Crystal record: Zr2VN2 (C2/m)

The starting structure is a calculated one from the Alexandria database (agm002291016).

Structure relaxed by r2SCAN in our DFT code. Also run on that structure: the hybrid HSE06 (our DFT code). Relaxed separately: PBEsol (our DFT code) and the machine-learned potential MACE-MPA-0.

Computing times, on virtual CPUs of a shared AMD EPYC server
Method | k-points | One run
r2SCAN (our DFT code) | 8×8×6 | 92 s on 1 CPU
r2SCAN (VASP) | 8×8×6 | not given
PBEsol (our DFT code) | 8×8×6 | 68 s on 1 CPU
MS-PBEl (VASP) | 8×8×6 | not given
r2SCAN+rVV10 (VASP) | 8×8×6 | not given
r2SCAN+SOC (VASP) | 8×8×6 | not given
HSE06 (our DFT code) | 8×8×6 | 70 s on 8 CPUs
HSE06 (VASP) | 5×5×4 | not given
MACE-MPA-0 | n/a | under 1 s on 1 CPU
PBEsol+DMFT (w2dynamics) | 8×8×6 | not given
One run is the wall time to compute the 10-atom cell from scratch, at fixed geometry with those k-points, plus any analysis of its bands, orbitals and charges, which differs between methods. DMFT's k-points and times are for primitive cells, which can have fewer atoms, and one run covers its bands and all the iterations of its loop.

HSE06 tends to make a metal's bands too wide and its moments too large, so a GGA is often nearer to measurement. The density of states is a broadened average over interpolated bands, and can be 20% or more from the value at the Fermi level itself.

The crystal is monoclinic (C2/m). Its primitive cell in POSCAR format:
Zr2VN2
1.0
5.0237 -2.3218 -0.0055
5.0237 2.3218 -0.0055
-2.6632 0 5.5404
N V Zr
4 2 4
Direct
0.1724 0.1724 0.0896
0.8276 0.8276 0.9104
0.4925 0.4925 0.7434
0.5075 0.5075 0.2566
0.3613 0.3613 0.394
0.6387 0.6387 0.606
0.0247 0.0247 0.2733
0.9753 0.9753 0.7267
0.3222 0.3222 0.8909
0.6778 0.6778 0.1091

At 0 K, PBEsol finds no imaginary vibration at the zone centre.

Property | r2SCAN | HSE06 | PBEsol | MACE-MPA-0
Formation energy (eV/atom) | −1.531 | n/a | −1.522 | −1.334
Volume per atom (Å³) | 12.92 | n/a | 12.65 | 13.08
Bulk modulus (GPa) | n/a | n/a | 216 | 208
Density of states at E_F (states/eV per atom) | 0.39 | 0.29 | 0.41 | n/a
Shear modulus (GPa) | n/a | n/a | 131 | 99
Debye temperature from elasticity (K) | n/a | n/a | 621 | 544
Highest phonon at Γ (cm⁻¹) | n/a | n/a | 643 | 547

It has no band gap in r2SCAN, and the states at the Fermi level are mainly V d and Zr d. It has none in HSE06 either. Dynamical mean-field theory (PBEsol+DMFT in w2dynamics; U = 5.8 eV and J = 0.64 eV on V d; a static U of 6 eV on N p) describes the paramagnet at 600 K. Such results depend on U and J, and some true Mott insulators stay metals. The paramagnet is a Fermi liquid. It has a mass enhancement of 1.2 and no large unscreened d moment.